Relaxed structures: Ag3VSSe3

In Ag3VSSe3, every Ag atom was replaced by Na, Cu or Au. Each began in the structure of Ag3VSSe3, and the atoms and the lattice relaxed within its symmetry.

Ag3VSSe3 (R3m), relaxed in PBEsol (our DFT code):
{"group": "R3m", "cell": {"a": 8.346, "c": 10.672}, "sites": [["Ag", "9b", 0.001, 0.5005, 0.6681], ["S", "3a", 0, 0, 0.9602], ["Se", "9b", 0.0208, 0.5104, 0.9079], ["V", "3a", 0, 0, 0.168]]}

Ag3VSSe3 (R3m), relaxed in HSE12s (our DFT code):
{"group": "R3m", "cell": {"a": 8.689, "c": 11.125}, "sites": [["Ag", "9b", 0.0001, 0.5001, 0.6685], ["S", "3a", 0, 0, 0.9726], ["Se", "9b", 0.0396, 0.5198, 0.9035], ["V", "3a", 0, 0, 0.1675]]}

Ag3VSSe3 (R3m), relaxed in optB88-vdW (CP2K):
{"group": "R3m", "cell": {"a": 8.488, "c": 11.04}, "sites": [["Ag", "9b", 0.1676, 0.3352, 0.0021], ["S", "3a", 0, 0, 0.9653], ["Se", "9b", 0.0206, 0.5103, 0.9057], ["V", "3a", 0, 0, 0.1677]]}

Na3VSSe3 (R3m), relaxed in PBEsol (our DFT code):
{"group": "R3m", "cell": {"a": 9.713, "c": 12.426}, "sites": [["Na", "9b", 0.0042, 0.5021, 0.6684], ["S", "3a", 0, 0, 0.9956], ["Se", "9b", 0.0768, 0.5384, 0.8957], ["V", "3a", 0, 0, 0.1683]]}

Na3VSSe3 (R3m), relaxed in r2SCAN (our DFT code):
{"group": "R3m", "cell": {"a": 9.725, "c": 12.492}, "sites": [["Na", "9b", 0.0037, 0.5018, 0.6686], ["S", "3a", 0, 0, 0.996], ["Se", "9b", 0.0765, 0.5382, 0.8954], ["V", "3a", 0, 0, 0.168]]}

Na3VSSe3 (R3m), relaxed in HSE12s (our DFT code):
{"group": "R3m", "cell": {"a": 9.764, "c": 12.546}, "sites": [["Na", "9b", 0.0036, 0.5018, 0.6688], ["S", "3a", 0, 0, 0.9984], ["Se", "9b", 0.0798, 0.5399, 0.8945], ["V", "3a", 0, 0, 0.1678]]}

Cu3VSSe3 (R3m), relaxed in HSE06 (our DFT code):
{"group": "R3m", "cell": {"a": 7.853, "c": 9.916}, "sites": [["Cu", "9b", 0.0054, 0.5027, 0.6674], ["S", "3a", 0, 0, 0.9488], ["Se", "9b", 0.0109, 0.5054, 0.9121], ["V", "3a", 0, 0, 0.1687]]}

Cu3VSSe3 (R3m), relaxed in HSE12s (our DFT code):
{"group": "R3m", "cell": {"a": 7.898, "c": 10.003}, "sites": [["Cu", "9b", 0.0049, 0.5024, 0.6676], ["S", "3a", 0, 0, 0.9521], ["Se", "9b", 0.0147, 0.5073, 0.9109], ["V", "3a", 0, 0, 0.1685]]}

Cu3VSSe3 (R3m), relaxed in optB88-vdW (CP2K):
{"group": "R3m", "cell": {"a": 7.806, "c": 9.831}, "sites": [["Cu", "9b", 0.0052, 0.5026, 0.6669], ["S", "3a", 0, 0, 0.9416], ["Se", "9b", 0.167, 0.3339, 0.2482], ["V", "3a", 0, 0, 0.1691]]}

Au3VSSe3 (R3m), relaxed in HSE06 (our DFT code):
{"group": "R3m", "cell": {"a": 8.394, "c": 10.644}, "sites": [["Au", "9b", 0.0013, 0.5007, 0.6672], ["S", "3a", 0, 0, 0.96], ["Se", "9b", 0.0217, 0.5109, 0.9087], ["V", "3a", 0, 0, 0.1683]]}

Au3VSSe3 (R3m), relaxed in PBEsol (our DFT code):
{"group": "R3m", "cell": {"a": 8.233, "c": 10.463}, "sites": [["Au", "9b", 0.0016, 0.5008, 0.6671], ["S", "3a", 0, 0, 0.9543], ["Se", "9b", 0.0111, 0.5056, 0.9107], ["V", "3a", 0, 0, 0.1687]]}

Au3VSSe3 (R3m), relaxed in r2SCAN (our DFT code):
{"group": "R3m", "cell": {"a": 8.331, "c": 10.582}, "sites": [["Au", "9b", 0.0011, 0.5005, 0.6667], ["S", "3a", 0, 0, 0.9569], ["Se", "9b", 0.0147, 0.5073, 0.91], ["V", "3a", 0, 0, 0.169]]}

Au3VSSe3 (R3m), relaxed in HSE12s (our DFT code):
{"group": "R3m", "cell": {"a": 8.414, "c": 10.691}, "sites": [["Au", "9b", 0.0009, 0.5004, 0.6672], ["S", "3a", 0, 0, 0.9624], ["Se", "9b", 0.0244, 0.5122, 0.9079], ["V", "3a", 0, 0, 0.1683]]}

Au3VSSe3 (R3m), relaxed in optB88-vdW (CP2K):
{"group": "R3m", "cell": {"a": 8.338, "c": 10.626}, "sites": [["Au", "9b", 0.0002, 0.5001, 0.6665], ["S", "3a", 0, 0, 0.9553], ["Se", "9b", 0.0078, 0.5039, 0.9107], ["V", "3a", 0, 0, 0.1691]]}

Na3VSSe3 (R3m), held on the lattice of Ag3VSSe3, relaxed in HSE06 (our DFT code):
{"group": "R3m", "cell": {"a": 8.634, "c": 11.037}, "sites": [["Na", "9b", 0.0016, 0.5008, 0.6681], ["S", "3a", 0, 0, 0.9765], ["Se", "9b", 0.0436, 0.5218, 0.9021], ["V", "3a", 0, 0, 0.1691]]}

Na3VSSe3 (R3m), held on the lattice of Ag3VSSe3, relaxed in PBEsol (our DFT code):
{"group": "R3m", "cell": {"a": 8.346, "c": 10.672}, "sites": [["Na", "9b", 0.0003, 0.5001, 0.6681], ["S", "3a", 0, 0, 0.9688], ["Se", "9b", 0.0299, 0.5149, 0.9045], ["V", "3a", 0, 0, 0.1695]]}

Na3VSSe3 (R3m), held on the lattice of Ag3VSSe3, relaxed in r2SCAN (our DFT code):
{"group": "R3m", "cell": {"a": 8.503, "c": 10.926}, "sites": [["Na", "9b", 0.0001, 0.5001, 0.6687], ["S", "3a", 0, 0, 0.9726], ["Se", "9b", 0.0364, 0.5182, 0.9029], ["V", "3a", 0, 0, 0.1687]]}

Na3VSSe3 (R3m), held on the lattice of Ag3VSSe3, relaxed in HSE12s (our DFT code):
{"group": "R3m", "cell": {"a": 8.687, "c": 11.125}, "sites": [["Na", "9b", 0.0017, 0.5008, 0.6683], ["S", "3a", 0, 0, 0.9787], ["Se", "9b", 0.0468, 0.5234, 0.9012], ["V", "3a", 0, 0, 0.1689]]}

Na3VSSe3 (R3m), held on the lattice of Ag3VSSe3, relaxed in optB88-vdW (CP2K):
{"group": "R3m", "cell": {"a": 8.487, "c": 11.04}, "sites": [["Na", "9b", 0.1684, 0.3367, 0.0029], ["S", "3a", 0, 0, 0.9727], ["Se", "9b", 0.0311, 0.5156, 0.9022], ["V", "3a", 0, 0, 0.1682]]}
